Monoclinic Zr2NbNiSi4 from first principles

This crystal was built from Hf2TiNiSi4 (Pm; itself made from TiSi by substitution) by replacing Ti by Nb, then replacing Hf by Zr.

How was it computed?
PBE: plane-wave DFT (VASP), gave the structure
PET-OMat-S: machine-learned potential, relaxed for itself

Computing times, on virtual CPUs of a shared server
Method | k-points | One run
PBE (VASP) | 8×10×6 | 2.6 min on 4 CPUs
PET-OMat-S | n/a | under 1 s on 1 CPU
One run is the wall time to compute the 8-atom cell from scratch, at fixed geometry with those k-points, plus any analysis of its bands, orbitals and charges, which differs between methods.

The density of states is a broadened average over interpolated bands, and can be 20% or more from the value at the Fermi level itself. The properties listed below are for a state with no moment on Ni.

Where are the atoms?
The crystal is monoclinic (Pm). Its primitive cell in JSON:
{"lattice_angstrom": [[5.1577, 0.0, -0.4037], [0.0, 3.7627, 0.0], [-0.5054, 0.0, 6.5907]], "species": ["Si", "Si", "Si", "Si", "Nb", "Ni", "Zr", "Zr"], "fractional": [[0.9051, 0.5, 0.5711], [0.2009, 0.0, 0.526], [0.2938, 0.0, 0.9389], [0.5888, 0.5, 0.0149], [0.8003, 0.0, 0.8206], [0.4561, 0.5, 0.605], [0.6414, 0.0, 0.3204], [0.1135, 0.5, 0.2031]]}

What does the calculation predict?
Property | Method and value
Formation energy (eV/atom) | PBE gives −0.592, PET-OMat-S gives −0.581
Volume per atom (Å³) | PBE gives 15.89, PET-OMat-S gives 15.86
Bulk modulus (GPa) | PET-OMat-S gives 145
Density of states within 0.4 eV of E_F (states/eV per atom) | PBE gives 0.47

It has no band gap in PBE, and the states at the Fermi level are mainly Zr d, Ni d and Nb d.

What is known of its stability?
At 0 K, PET-OMat-S finds no imaginary vibration in a supercell of 64 atoms.